Relaxed structures: La4AgGa

One point defect at a time was put into La4AgGa: La vacancy; Ga-on-La antisite. The perfect cell has 24 atoms. Its lattice was held, and the atoms relaxed.

La4AgGa (P4/mcc), relaxed in r2SCAN:
{"group": "P4/mcc", "cell": {"a": 8.06, "c": 5.527}, "sites": [["Ag", "2a", 0, 0, 0.25], ["Ga", "2c", 0.5, 0.5, 0.25], ["La", "8m", 0.1639, 0.3483, 0.5]]}

La4AgGa (P4/mcc), relaxed in PBEsol:
{"group": "P4/mcc", "cell": {"a": 7.878, "c": 5.446}, "sites": [["Ag", "2a", 0, 0, 0.25], ["Ga", "2c", 0.5, 0.5, 0.25], ["La", "8m", 0.1616, 0.3476, 0.5]]}

La4AgGa (P4/mcc), relaxed in r2SCAN+D3(BJ)-ATM+SOC:
{"group": "P4/mcc", "cell": {"a": 8.011, "c": 5.482}, "sites": [["Ag", "2a", 0, 0, 0.25], ["Ga", "2c", 0.5, 0.5, 0.25], ["La", "8m", 0.1631, 0.3482, 0.5]]}

A neutral La vacancy in La4AgGa (P4/mcc), 24-atom cell, relaxed in r2SCAN:
23
Lattice="0 -8.0597 -5.5269 -8.0597 0 -5.5269 8.0597 0 -5.5269" pbc="T T T"
La -1.325 -5.374 -13.513
La -2.784 -6.925 -11.054
La 5.334 -6.46 -11.054
La 1.635 -5.32 -11.054
La -1.067 -2.8 -11.054
Ga -3.885 -3.936 -9.829
Ag -0.045 -0.045 -9.694
Ga 3.999 -4.067 -9.295
La -5.497 -6.585 -8.84
La -1.325 -5.374 -8.594
La -2.804 -1.227 -8.508
La 5.256 -1.227 -8.072
La 1.323 -2.846 -7.968
La 2.563 -6.585 -7.741
Ga -4.061 -4.067 -7.286
Ag 0.012 -0.072 -6.909
Ga 4.175 -3.936 -6.752
La -1.687 -2.883 -5.527
La -5.238 -1.552 -5.527
La 2.829 -1.09 -5.527
Ag 0.012 -0.072 -4.145
La 1.323 -2.846 -3.086
Ag -0.045 -0.045 -1.36

A neutral La vacancy in La4AgGa (P4/mcc), 24-atom cell, relaxed in PBEsol:
23
Lattice="0 -7.8775 -5.446 -7.8775 0 -5.446 7.8775 0 -5.446" pbc="T T T"
La -1.294 -5.23 -13.396
La -2.722 -6.751 -10.892
La 5.161 -6.416 -10.892
La 1.477 -5.206 -10.892
La -1.057 -2.737 -10.892
Ga -3.809 -3.851 -9.652
Ag -0.046 -0.036 -9.552
Ga 3.926 -3.97 -9.286
La -5.358 -6.44 -8.667
La -1.294 -5.23 -8.388
La -2.744 -1.202 -8.339
La 5.133 -1.202 -7.999
La 1.302 -2.783 -7.926
La 2.52 -6.44 -7.671
Ga -3.952 -3.97 -7.052
Ag 0.004 -0.06 -6.814
Ga 4.069 -3.851 -6.686
La -1.456 -2.827 -5.446
La -5.124 -1.472 -5.446
La 2.731 -1.081 -5.446
Ag 0.004 -0.06 -4.078
La 1.302 -2.783 -2.965
Ag -0.046 -0.036 -1.34

A neutral Ga-on-La antisite in La4AgGa (P4/mcc), 24-atom cell, relaxed in r2SCAN:
24
Lattice="0 -8.0597 -5.5269 -8.0597 0 -5.5269 8.0597 0 -5.5269" pbc="T T T"
La 5.06 -6.85 -11.054
La -2.773 -6.638 -11.054
La 1.307 -5.401 -11.054
La -1.338 -2.87 -11.054
Ga 4.006 -4.069 -9.693
Ag -0.144 -0.178 -9.688
Ga -3.896 -3.944 -9.614
La -5.499 -6.575 -8.557
La 6.753 -5.374 -8.553
La -6.679 -2.842 -8.341
La 1.381 -2.842 -8.24
La -2.844 -1.269 -8.064
La 2.56 -6.575 -8.023
La -1.307 -5.374 -8.028
Ga 4.164 -3.944 -6.967
Ga -4.054 -4.069 -6.888
Ag -0.019 -0.07 -6.912
Ga 1.9 -4.518 -5.527
La -1.174 -3.048 -5.527
La -5.326 -1.351 -5.527
La 2.87 -1.283 -5.527
Ag -0.019 -0.07 -4.142
La -2.844 -1.269 -2.99
Ag -0.144 -0.178 -1.366

A neutral Ga-on-La antisite in La4AgGa (P4/mcc), 24-atom cell, relaxed in PBEsol:
24
Lattice="0 -7.8775 -5.446 -7.8775 0 -5.446 7.8775 0 -5.446" pbc="T T T"
La 4.953 -6.735 -10.892
La -2.708 -6.548 -10.892
La 1.236 -5.24 -10.892
La -1.287 -2.789 -10.892
Ga 3.924 -3.982 -9.552
Ga -3.827 -3.887 -9.489
Ag -0.115 -0.131 -9.55
La -5.328 -6.48 -8.392
La 6.652 -5.223 -8.419
La -6.555 -2.773 -8.196
La 1.322 -2.773 -8.142
La -2.785 -1.234 -8.015
La 2.55 -6.48 -7.946
La -1.225 -5.223 -7.918
Ga -3.954 -3.982 -6.785
Ga 4.051 -3.887 -6.849
Ag -0.012 -0.049 -6.818
Ga 1.733 -4.488 -5.446
La -1.155 -2.894 -5.446
La -5.202 -1.294 -5.446
La 2.769 -1.27 -5.446
Ag -0.012 -0.049 -4.074
La -2.785 -1.234 -2.877
Ag -0.115 -0.131 -1.342

A neutral Ga-on-La antisite in La4AgGa (P4/mcc), 24-atom cell, relaxed in r2SCAN+D3(BJ)-ATM+SOC:
24
Lattice="0 -8.0108 -5.4817 -8.0108 0 -5.4817 8.0108 0 -5.4817" pbc="T T T"
La 5.027 -6.827 -10.963
La -2.756 -6.61 -10.963
La 1.279 -5.352 -10.963
La -1.322 -2.855 -10.963
Ga 3.981 -4.047 -9.616
Ag -0.137 -0.167 -9.61
Ga -3.878 -3.928 -9.537
La -5.454 -6.552 -8.468
La 6.735 -5.332 -8.497
La -6.649 -2.823 -8.267
La 1.362 -2.823 -8.179
La 2.556 -6.552 -7.977
La -2.831 -1.256 -8.007
La -1.276 -5.332 -7.948
Ga 4.133 -3.928 -6.908
Ag -0.018 -0.065 -6.857
Ga -4.029 -4.047 -6.829
Ga 1.86 -4.513 -5.482
La -1.17 -3.01 -5.482
La -5.29 -1.327 -5.482
La 2.852 -1.275 -5.482
Ag -0.018 -0.065 -4.107
La -2.831 -1.256 -2.957
Ag -0.137 -0.167 -1.354
